Relaxed structures: Sc6P2S3O

One point defect at a time was put into Sc6P2S3O: Sc vacancy (next to 3 P and 3 S); Sc vacancy (next to 2 O, 1 P and 3 S). The perfect cell has 36 atoms. Its lattice was held, and the atoms relaxed.

Sc6P2S3O (P-1), relaxed in r2SCAN+D3(BJ)-ATM:
{"group": "P-1", "cell": {"a": 3.613, "b": 7.269, "c": 8.13, "alpha": 103.71, "beta": 102.81, "gamma": 90.0}, "sites": [["O", "1a", 0, 0, 0], ["P", "2i", 0.3347, 0.6714, 0.6697], ["S", "1c", 0, 0.5, 0], ["S", "2i", 0.3323, 0.1632, 0.6647], ["Sc", "2i", 0.1471, 0.0767, 0.2942], ["Sc", "2i", 0.1666, 0.5775, 0.3329], ["Sc", "2i", 0.4978, 0.7781, 0.9978]]}

A neutral Sc vacancy (next to 3 P and 3 S) in Sc6P2S3O (P-1), 36-atom cell, relaxed in r2SCAN:
35
Lattice="-1.7722 3.6281 7.0809 7.9626 -1.8125 -0.0024 1.7743 7.2563 -7.0804" pbc="T T T"
P 3.817 5.448 -4.745
Sc 6.331 5.445 -4.097
S 8.851 5.431 -3.553
S 8.839 1.829 -3.546
Sc 3.393 3.584 -2.99
Sc 3.399 7.307 -2.982
P 5.914 3.63 -2.327
P 5.928 7.254 -2.331
Sc 0.414 1.736 -1.652
Sc 0.425 9.143 -1.662
Sc 8.334 3.619 -1.582
S 2.944 5.446 -1.157
S 2.929 1.829 -1.15
S 2.94 9.06 -1.147
Sc 5.708 1.804 -0.568
Sc 5.689 9.079 -0.582
Sc 5.766 5.443 -0.543
O 0.022 0.048 -0.021
O 0.005 3.631 0.008
O 0.011 7.211 0.022
Sc 2.285 0.004 0.532
Sc 2.207 7.259 0.55
Sc 2.241 3.626 0.572
S 5.026 0.003 1.16
S 5.02 3.631 1.151
S 5.022 7.252 1.155
Sc -0.355 1.818 1.621
Sc -0.358 9.083 1.564
Sc -0.372 5.424 1.67
P 2.029 1.846 2.345
P 2.028 5.406 2.355
Sc 4.544 1.836 2.993
Sc 4.527 5.425 2.987
S 7.079 1.812 3.521
P 4.126 3.633 4.759

A neutral Sc vacancy (next to 3 P and 3 S) in Sc6P2S3O (P-1), 36-atom cell, relaxed in PBEsol:
35
Lattice="-1.7437 3.5853 6.9997 7.8617 -1.7908 0.0043 1.7464 7.1716 -6.9995" pbc="T T T"
P 3.767 5.386 -4.682
Sc 6.26 5.383 -4.057
S 8.723 1.81 -3.501
S 0.876 7.158 -3.507
Sc 3.339 3.544 -2.946
Sc 3.348 7.221 -2.933
P 5.838 3.587 -2.304
P 5.853 7.171 -2.303
Sc 8.259 -0.054 -1.624
Sc 8.244 3.579 -1.558
Sc 0.428 9.025 -1.63
S 2.908 1.782 -1.156
S 2.936 5.383 -1.141
S 2.923 8.974 -1.131
Sc 5.631 1.781 -0.551
Sc 5.62 8.976 -0.558
Sc 5.684 5.379 -0.529
O 0.017 0.031 -0.012
O 0.006 3.576 -0.007
O 0.017 7.151 0.014
Sc 2.254 0.019 0.538
Sc 2.221 3.576 0.545
Sc 2.197 7.165 0.549
S 4.935 3.585 1.134
S 4.934 7.167 1.14
S 4.941 0.005 1.151
Sc -0.365 8.973 1.55
Sc -0.362 1.8 1.596
Sc -0.379 5.359 1.639
P 2.005 1.856 2.352
P 1.999 5.312 2.352
Sc 4.485 5.36 2.943
Sc 4.511 1.813 2.952
S -0.842 3.583 3.492
P 4.035 3.588 4.693

A neutral Sc vacancy (next to 3 P and 3 S) in Sc6P2S3O (P-1), 36-atom cell, relaxed in r2SCAN+D3(BJ)-ATM:
35
Lattice="-1.7639 3.6124 7.0512 7.927 -1.8044 -0.0022 1.7664 7.2252 -7.0508" pbc="T T T"
P 3.799 5.425 -4.723
Sc 6.303 5.422 -4.082
S 8.799 1.822 -3.532
S 8.812 5.407 -3.537
Sc 3.378 3.569 -2.976
Sc 3.385 7.276 -2.966
P 5.888 3.615 -2.319
P 5.903 7.224 -2.322
Sc 8.336 -0.071 -1.645
Sc 8.301 3.606 -1.573
Sc 0.426 9.097 -1.647
S 2.922 1.813 -1.152
S 2.939 5.423 -1.152
S 2.934 9.029 -1.145
Sc 5.671 1.796 -0.567
Sc 5.656 9.04 -0.578
Sc 5.727 5.421 -0.543
O 0.02 0.046 -0.017
O 0.005 3.612 0.005
O 0.012 7.186 0.019
Sc 2.281 0.007 0.534
Sc 2.241 3.608 0.567
Sc 2.211 7.227 0.55
S 4.992 3.614 1.145
S 4.998 0.003 1.156
S 4.992 7.221 1.151
Sc -0.355 1.812 1.612
Sc -0.358 9.042 1.553
Sc -0.371 5.401 1.656
P 2.02 1.846 2.343
P 2.017 5.375 2.35
Sc 4.528 1.828 2.979
Sc 4.508 5.401 2.972
S -0.871 3.609 3.512
P 4.098 3.617 4.735

A neutral Sc vacancy (next to 2 O, 1 P and 3 S) in Sc6P2S3O (P-1), 36-atom cell, relaxed in r2SCAN:
35
Lattice="-1.7722 3.6281 7.0809 7.9626 -1.8125 -0.0024 1.7743 7.2563 -7.0804" pbc="T T T"
P 3.835 5.442 -4.76
Sc 6.354 5.456 -4.118
S 0.885 7.222 -3.505
Sc 3.381 3.615 -2.982
Sc 3.404 7.266 -3.005
P 5.907 3.643 -2.349
P 5.922 7.266 -2.348
Sc 8.327 3.602 -1.622
Sc 8.338 7.296 -1.595
S 2.975 1.813 -1.157
S 2.941 5.449 -1.157
S 2.954 9.076 -1.164
Sc 5.74 1.825 -0.585
Sc 5.734 5.456 -0.568
Sc 5.813 9.068 -0.557
O 7.956 5.481 0
O 7.938 2.207 0.071
O 7.903 8.825 0.156
Sc 2.146 -0.01 0.502
Sc 2.108 3.633 0.486
Sc 2.214 7.275 0.537
S 5.041 0 1.122
S 5.017 3.639 1.132
S 5.015 7.257 1.14
Sc -0.371 9.014 1.616
Sc -0.411 1.654 1.713
Sc -0.396 5.452 1.678
P 2.046 1.822 2.286
P 2.068 5.438 2.31
Sc 4.594 1.829 2.977
Sc 4.589 5.435 2.995
S -0.854 3.552 3.461
S -0.875 7.283 3.509
Sc 1.64 3.64 4.104
P 4.252 3.626 4.764

A neutral Sc vacancy (next to 2 O, 1 P and 3 S) in Sc6P2S3O (P-1), 36-atom cell, relaxed in PBEsol:
35
Lattice="-1.7437 3.5853 6.9997 7.8617 -1.7908 0.0043 1.7464 7.1716 -6.9995" pbc="T T T"
P 3.784 5.378 -4.699
Sc 6.283 5.39 -4.075
S 0.878 3.602 -3.508
S 0.874 7.153 -3.481
Sc 3.345 7.18 -2.958
Sc 3.329 3.574 -2.938
P 5.829 3.599 -2.321
P 5.843 7.178 -2.321
Sc 8.233 3.571 -1.592
Sc 8.247 7.209 -1.575
S 2.942 1.791 -1.141
S 2.925 5.385 -1.14
S 2.944 8.968 -1.143
Sc 5.674 1.803 -0.56
Sc 5.666 5.388 -0.546
Sc 5.731 8.96 -0.539
O 7.856 5.404 0.005
O 7.825 2.115 0.1
O 7.815 8.734 0.146
Sc 2.126 -0.011 0.495
Sc 2.091 3.592 0.48
Sc 2.182 7.183 0.523
S 4.942 0.001 1.108
S 4.923 3.594 1.117
S 4.929 7.171 1.125
Sc -0.411 1.693 1.648
Sc -0.382 8.911 1.604
Sc -0.406 5.395 1.658
P 2.025 1.8 2.269
P 2.043 5.374 2.29
Sc 4.548 1.804 2.934
Sc 4.54 5.373 2.952
S -0.839 3.528 3.441
Sc 1.629 3.595 4.069
P 4.223 3.583 4.712

A neutral Sc vacancy (next to 2 O, 1 P and 3 S) in Sc6P2S3O (P-1), 36-atom cell, relaxed in r2SCAN+D3(BJ)-ATM:
35
Lattice="-1.7639 3.6124 7.0512 7.927 -1.8044 -0.0022 1.7664 7.2252 -7.0508" pbc="T T T"
P 3.818 5.419 -4.738
Sc 6.328 5.432 -4.102
S 0.882 7.2 -3.498
Sc 3.365 3.599 -2.967
Sc 3.386 7.235 -2.991
P 5.881 3.627 -2.339
P 5.896 7.234 -2.338
Sc 8.292 3.586 -1.611
Sc 8.305 7.27 -1.587
S 2.954 1.804 -1.155
S 2.933 5.426 -1.152
S 2.95 9.036 -1.159
Sc 5.716 1.815 -0.578
Sc 5.705 5.431 -0.564
Sc 5.776 9.03 -0.555
O 7.921 5.451 0
O 7.895 2.165 0.082
O 7.869 8.798 0.153
Sc 2.147 -0.009 0.501
Sc 2.109 3.614 0.486
Sc 2.207 7.241 0.535
S 5.006 0.001 1.117
S 4.985 3.623 1.126
S 4.987 7.225 1.135
Sc -0.373 8.978 1.611
Sc -0.405 1.671 1.673
Sc -0.398 5.428 1.673
P 2.039 1.813 2.28
P 2.058 5.415 2.302
Sc 4.575 1.821 2.962
Sc 4.568 5.412 2.981
S -0.85 3.542 3.451
S -0.872 7.249 3.5
Sc 1.637 3.624 4.09
P 4.243 3.61 4.746
